Relaxed structures: SnSi2CGe2

Films of SnSi2CGe2 with (11-20) faces were cut to different thicknesses. Each has the bulk's composition, and bare surfaces. Indices refer to the conventional cell of the ordered crystal (P3m1). The in-plane lattice was held at the bulk's, and all atoms relaxed.

SnSi2CGe2 (P3m1), relaxed in LDA (Quantum ESPRESSO):
{"group": "P3m1", "cell": {"a": 3.761, "c": 9.25}, "sites": [["C", "1b", "1/3", "2/3", 0.5619], ["Ge", "1a", 0, 0, 0.2652], ["Ge", "1c", "2/3", "1/3", 0.9184], ["Si", "1a", 0, 0, 0.0095], ["Si", "1b", "1/3", "2/3", 0.3589], ["Sn", "1c", "2/3", "1/3", 0.6361]]}

The (11-20) surface of SnSi2CGe2 (P3m1), 3.8 Å film, relaxed in LDA (Quantum ESPRESSO):
12
Lattice="9.2502 0 0 0 6.5134 0 0 0 14.8832" pbc="T T F"
Ge 6.981 2.982 6.088
Ge 0.806 5.22 6.086
C 4.216 0.99 6.956
Si 9.036 3.357 7.21
Si 5.956 1.174 7.266
Sn 3.068 5.817 7.291
Sn 3.068 2.56 7.592
Si 5.956 4.431 7.617
Si 9.036 0.1 7.673
C 4.216 4.247 7.927
Ge 0.806 1.963 8.797
Ge 6.981 6.239 8.796

The (11-20) surface of SnSi2CGe2 (P3m1), 5.6 Å film, relaxed in LDA (Quantum ESPRESSO):
18
Lattice="9.2502 0 0 0 6.5134 0 0 0 16.7665" pbc="T T F"
Ge 0.695 5.49 6.004
Ge 6.732 3.524 6.116
Sn 3.281 5.529 6.749
Si 5.962 1.363 6.821
C 4.25 0.902 6.855
Si 8.972 3.55 7.099
Ge 0.68 1.791 8.383
Sn 3.277 2.142 8.383
Si 5.901 4.055 8.383
C 4.036 4.228 8.383
Si 0.231 5.882 8.383
Ge 7.033 6.318 8.383
Si 8.972 3.55 9.668
C 4.25 0.902 9.911
Si 5.962 1.363 9.945
Sn 3.281 5.529 10.017
Ge 6.732 3.524 10.651
Ge 0.695 5.49 10.763

The (11-20) surface of SnSi2CGe2 (P3m1), 7.5 Å film, relaxed in LDA (Quantum ESPRESSO):
24
Lattice="9.2502 0 0 0 6.5134 0 0 0 18.6497" pbc="T T F"
Ge 0.764 5.476 5.925
Ge 6.666 3.523 6.103
Si 8.96 3.546 6.842
C 4.224 0.917 6.917
Si 5.931 1.359 6.855
Sn 3.274 5.528 6.895
Si 0.057 6.197 8.177
Ge 0.705 2.009 8.363
Sn 3.323 2.174 8.378
Si 5.955 4.224 8.351
Ge 6.933 6.39 8.359
C 4.085 4.252 8.457
C 4.085 0.995 10.193
Si 5.955 0.967 10.299
Ge 6.933 3.133 10.291
Ge 0.705 5.266 10.287
Sn 3.323 5.43 10.272
Si 0.057 2.941 10.473
C 4.224 4.173 11.733
Si 8.96 0.29 11.807
Sn 3.274 2.271 11.755
Si 5.931 4.615 11.795
Ge 6.666 0.266 12.546
Ge 0.764 2.219 12.725
